Relaxed structures: GaAlO3

One point defect at a time was put into GaAlO3: O vacancy (site 2 of 6); Ga vacancy (6-fold site); Al-on-Ga antisite (6-fold site). The perfect cell has 30 atoms. Its lattice was held, and the atoms relaxed.

GaAlO3 (P1), relaxed in PBE (VASP):
30
Lattice="-1.382 3.0114 5.6256 -4.7107 1.5057 -5.6162 -6.0927 -4.5171 0.0093" pbc="T T T"
O -5.125 0 -4.151
Ga -9.31 -1.506 -3.834
O -7.422 -1.506 -3.11
O -9.465 0 -2.361
O -3.372 1.506 -2.37
Al -7.577 -3.011 -1.762
Al -7.577 0 -1.762
O -5.678 0 -1.426
O -5.678 3.011 -1.426
Al -4.738 -1.506 -1.163
Al -10.831 0 -1.154
Al -4.738 1.506 -1.163
O -7.886 -1.506 -0.659
O -1.793 0 -0.668
O -7.886 1.506 -0.659
O -4.255 -1.506 0.562
O -10.347 0 0.571
O -4.255 1.505 0.562
Ga -7.512 -1.505 1.14
Ga -1.419 0 1.131
Ga -7.512 1.506 1.14
O -6.507 -3.011 1.474
O -6.507 0 1.474
Ga -4.599 0 1.782
Ga -4.599 3.011 1.782
O -8.804 -1.506 2.516
O -2.712 0 2.507
O -4.754 1.506 3.255
Al -2.866 1.506 3.854
O -7.06 0 4.199

A neutral O vacancy (site 2 of 6) in GaAlO3 (P1), 30-atom cell, relaxed in PBE (VASP):
29
Lattice="-1.382 3.0114 5.6256 -4.7107 1.5057 -5.6162 -6.0927 -4.5171 0.0093" pbc="T T T"
O -5.12 0.006 -4.17
Ga -9.292 -1.506 -3.826
O -7.397 -1.5 -3.107
O -9.438 0.013 -2.374
O -3.343 1.491 -2.375
Al -7.553 -3.023 -1.763
Al -7.551 0.009 -1.766
O -5.667 0.045 -1.431
Al -4.785 -1.507 -1.163
Al -10.846 -0.126 -1.165
Al -4.755 1.632 -1.171
O -7.848 -1.511 -0.659
O -1.751 -0.026 -0.665
O -7.844 1.535 -0.67
O -4.265 -1.512 0.552
O -10.335 0.01 0.575
O -4.265 1.504 0.576
Ga -7.513 -1.516 1.147
Ga -1.411 0.007 1.143
Ga -7.501 1.51 1.137
O -6.521 -0.004 1.47
O -6.512 -3.012 1.553
Ga -4.616 -0.014 1.764
Ga -4.604 3.027 1.77
O -8.799 -1.54 2.53
O -2.71 0.029 2.511
O -4.801 1.506 3.256
Al -3.01 1.507 3.825
O -7.052 -0.047 4.204

A neutral Ga vacancy (6-fold site) in GaAlO3 (P1), 30-atom cell, spin-polarized, relaxed in PBE (VASP):
29
Lattice="-1.382 3.0114 5.6256 -4.7107 1.5057 -5.6162 -6.0927 -4.5171 0.0093" pbc="T T T"
O -5.149 -0.005 -4.178
O -7.351 -1.52 -2.992
O -9.442 0.184 -2.301
O -3.374 1.316 -2.255
Al -7.655 -2.987 -1.809
Al -7.631 -0.017 -1.812
O -5.668 3.006 -1.547
O -5.74 -0.003 -1.432
O -5.705 -3.01 -1.325
Al -4.75 -1.484 -1.202
Al -10.813 -0.005 -1.199
Al -4.759 1.483 -1.148
O -1.744 -0.012 -0.662
O -7.846 1.521 -0.658
O -7.954 -1.502 -0.633
O -4.061 -1.286 0.432
O -10.192 -0.223 0.461
O -4.307 1.511 0.58
Ga -7.523 -1.52 1.16
Ga -1.41 0.022 1.156
Ga -7.608 1.505 1.169
O -6.446 -3.001 1.463
O -6.543 0.001 1.493
Ga -4.626 -0.048 1.8
Ga -4.637 3.054 1.834
O -8.796 -1.52 2.537
O -2.702 0.032 2.507
O -4.77 1.504 3.236
Al -2.89 1.497 3.812

A neutral Al-on-Ga antisite (6-fold site) in GaAlO3 (P1), 30-atom cell, relaxed in PBE (VASP):
30
Lattice="-1.382 3.0114 5.6256 -4.7107 1.5057 -5.6162 -6.0927 -4.5171 0.0093" pbc="T T T"
O -5.128 -0.007 -4.154
Al -9.311 -1.507 -3.804
O -7.473 -1.505 -3.14
O -9.47 -0.051 -2.378
O -3.378 1.556 -2.402
Al -7.578 -3.007 -1.774
Al -7.577 -0.007 -1.768
O -5.668 -0.005 -1.428
O -5.683 3.018 -1.412
Al -4.735 1.51 -1.176
Al -4.733 -1.516 -1.143
Al -10.824 0.006 -1.141
O -7.868 -1.511 -0.652
O -1.8 0.012 -0.665
O -7.892 1.498 -0.667
O -4.293 -1.569 0.599
O -10.382 0.064 0.6
O -4.252 1.505 0.553
Ga -1.39 0.015 1.133
Ga -7.53 1.505 1.138
Ga -7.476 -1.519 1.15
O -6.448 -3.014 1.499
O -6.504 0.01 1.472
Ga -4.595 -0.009 1.773
Ga -4.597 3.022 1.764
O -8.804 -1.506 2.506
O -2.708 -0.001 2.497
O -4.75 1.507 3.263
Al -2.871 1.508 3.856
O -7.06 -0.001 4.18
